Relaxed structures: MgHfZr6

In MgHfZr6, one Zr atom in 24 (next to 4 Hf and 8 Zr) was replaced by Ti, Mn or Y. All runs used one cell of 32 atoms, in which the atoms and the lattice relaxed.

MgHfZr6 (P4/mmm), relaxed in r2SCAN:
{"group": "P4/mmm", "cell": {"a": 4.508, "c": 9.009}, "sites": [["Hf", "1b", 0, 0, 0.5], ["Mg", "1a", 0, 0, 0], ["Zr", "1c", 0.5, 0.5, 0], ["Zr", "1d", 0.5, 0.5, 0.5], ["Zr", "4i", 0, 0.5, 0.2517]]}

MgHfZr6 (P4/mmm), relaxed in PBEsol:
{"group": "P4/mmm", "cell": {"a": 4.45, "c": 8.858}, "sites": [["Hf", "1b", 0, 0, 0.5], ["Mg", "1a", 0, 0, 0], ["Zr", "1c", 0.5, 0.5, 0], ["Zr", "1d", 0.5, 0.5, 0.5], ["Zr", "4i", 0, 0.5, 0.2516]]}

MgHfZr6 (P4/mmm), relaxed in HSE06:
{"group": "P4/mmm", "cell": {"a": 4.508, "c": 9.037}, "sites": [["Hf", "1b", 0, 0, 0.5], ["Mg", "1a", 0, 0, 0], ["Zr", "1c", 0.5, 0.5, 0], ["Zr", "1d", 0.5, 0.5, 0.5], ["Zr", "4i", 0, 0.5, 0.2513]]}

Ti substituting for Zr (next to 4 Hf and 8 Zr) in MgHfZr6 (P4/mmm), 1 in 24, relaxed in r2SCAN:
{"group": "I4/mmm", "cell": {"a": 8.987, "c": 17.975}, "sites": [["Hf", "8h", 0.2447, 0.2447, 0.5], ["Mg", "8f", 0.25, 0.25, 0.25], ["Ti", "2b", 0, 0, 0.5], ["Zr", "2a", 0, 0, 0], ["Zr", "4c", 0, 0.5, 0], ["Zr", "4d", 0, 0.5, 0.25], ["Zr", "4e", 0, 0, 0.2491], ["Zr", "16n", 0, 0.2466, 0.3769], ["Zr", "16n", 0, 0.2501, 0.1236]]}

Ti substituting for Zr (next to 4 Hf and 8 Zr) in MgHfZr6 (P4/mmm), 1 in 24, relaxed in PBEsol:
{"group": "I4/mmm", "cell": {"a": 8.873, "c": 17.678}, "sites": [["Hf", "8h", 0.2448, 0.2448, 0.5], ["Mg", "8f", 0.25, 0.25, 0.25], ["Ti", "2b", 0, 0, 0.5], ["Zr", "2a", 0, 0, 0], ["Zr", "4c", 0, 0.5, 0], ["Zr", "4d", 0, 0.5, 0.25], ["Zr", "4e", 0, 0, 0.2492], ["Zr", "16n", 0, 0.2467, 0.3768], ["Zr", "16n", 0, 0.2501, 0.1237]]}

Ti substituting for Zr (next to 4 Hf and 8 Zr) in MgHfZr6 (P4/mmm), 1 in 24, relaxed in HSE06:
{"group": "I4/mmm", "cell": {"a": 8.986, "c": 18.031}, "sites": [["Hf", "8h", 0.2452, 0.2452, 0.5], ["Mg", "8f", 0.25, 0.25, 0.25], ["Ti", "2b", 0, 0, 0.5], ["Zr", "2a", 0, 0, 0], ["Zr", "4c", 0, 0.5, 0], ["Zr", "4d", 0, 0.5, 0.25], ["Zr", "4e", 0, 0, 0.2493], ["Zr", "16n", 0, 0.2465, 0.3769], ["Zr", "16n", 0, 0.2499, 0.1241]]}

Mn substituting for Zr (next to 4 Hf and 8 Zr) in MgHfZr6 (P4/mmm), 1 in 24, spin-polarized, relaxed in r2SCAN:
{"group": "I4/mmm", "cell": {"a": 8.977, "c": 17.971}, "sites": [["Hf", "8h", 0.2459, 0.2459, 0.5], ["Mg", "8f", 0.25, 0.25, 0.25], ["Mn", "2b", 0, 0, 0.5], ["Zr", "2a", 0, 0, 0], ["Zr", "4c", 0, 0.5, 0], ["Zr", "4d", 0, 0.5, 0.25], ["Zr", "4e", 0, 0, 0.2488], ["Zr", "16n", 0, 0.2453, 0.3768], ["Zr", "16n", 0, 0.2501, 0.1236]]}

Mn substituting for Zr (next to 4 Hf and 8 Zr) in MgHfZr6 (P4/mmm), 1 in 24, spin-polarized, relaxed in PBEsol:
{"group": "I4/mmm", "cell": {"a": 8.828, "c": 17.733}, "sites": [["Hf", "8h", 0.2417, 0.2417, 0.5], ["Mg", "8f", 0.25, 0.25, 0.25], ["Mn", "2b", 0, 0, 0.5], ["Zr", "2a", 0, 0, 0], ["Zr", "4c", 0, 0.5, 0], ["Zr", "4d", 0, 0.5, 0.25], ["Zr", "4e", 0, 0, 0.2487], ["Zr", "16n", 0, 0.2452, 0.3766], ["Zr", "16n", 0, 0.25, 0.1232]]}

Mn substituting for Zr (next to 4 Hf and 8 Zr) in MgHfZr6 (P4/mmm), 1 in 24, spin-polarized, relaxed in HSE06:
{"group": "I4/mmm", "cell": {"a": 9.007, "c": 17.981}, "sites": [["Hf", "8h", 0.2489, 0.2489, 0.5], ["Mg", "8f", 0.25, 0.25, 0.25], ["Mn", "2b", 0, 0, 0.5], ["Zr", "2a", 0, 0, 0], ["Zr", "4c", 0, 0.5, 0], ["Zr", "4d", 0, 0.5, 0.25], ["Zr", "4e", 0, 0, 0.249], ["Zr", "16n", 0, 0.246, 0.376], ["Zr", "16n", 0, 0.2495, 0.1235]]}

Y substituting for Zr (next to 4 Hf and 8 Zr) in MgHfZr6 (P4/mmm), 1 in 24, relaxed in r2SCAN:
{"group": "I4/mmm", "cell": {"a": 9.045, "c": 18.067}, "sites": [["Hf", "8h", 0.2455, 0.2455, 0], ["Mg", "8f", 0.25, 0.25, 0.25], ["Y", "2b", 0, 0, 0.5], ["Zr", "2a", 0, 0, 0], ["Zr", "4c", 0, 0.5, 0], ["Zr", "4d", 0, 0.5, 0.25], ["Zr", "4e", 0, 0, 0.2504], ["Zr", "16n", 0, 0.2497, 0.1244], ["Zr", "16n", 0, 0.2539, 0.3745]]}

Y substituting for Zr (next to 4 Hf and 8 Zr) in MgHfZr6 (P4/mmm), 1 in 24, relaxed in PBEsol:
{"group": "I4/mmm", "cell": {"a": 8.925, "c": 17.765}, "sites": [["Hf", "8h", 0.246, 0.246, 0], ["Mg", "8f", 0.25, 0.25, 0.25], ["Y", "2b", 0, 0, 0.5], ["Zr", "2a", 0, 0, 0], ["Zr", "4c", 0, 0.5, 0], ["Zr", "4d", 0, 0.5, 0.25], ["Zr", "4e", 0, 0, 0.2504], ["Zr", "16n", 0, 0.2496, 0.1245], ["Zr", "16n", 0, 0.2537, 0.3747]]}

Y substituting for Zr (next to 4 Hf and 8 Zr) in MgHfZr6 (P4/mmm), 1 in 24, relaxed in HSE06:
{"group": "I4/mmm", "cell": {"a": 9.046, "c": 18.13}, "sites": [["Hf", "8h", 0.2458, 0.2458, 0], ["Mg", "8f", 0.25, 0.25, 0.25], ["Y", "2b", 0, 0, 0.5], ["Zr", "2a", 0, 0, 0], ["Zr", "4c", 0, 0.5, 0], ["Zr", "4d", 0, 0.5, 0.25], ["Zr", "4e", 0, 0, 0.2501], ["Zr", "16n", 0, 0.2498, 0.1244], ["Zr", "16n", 0, 0.2539, 0.3741]]}
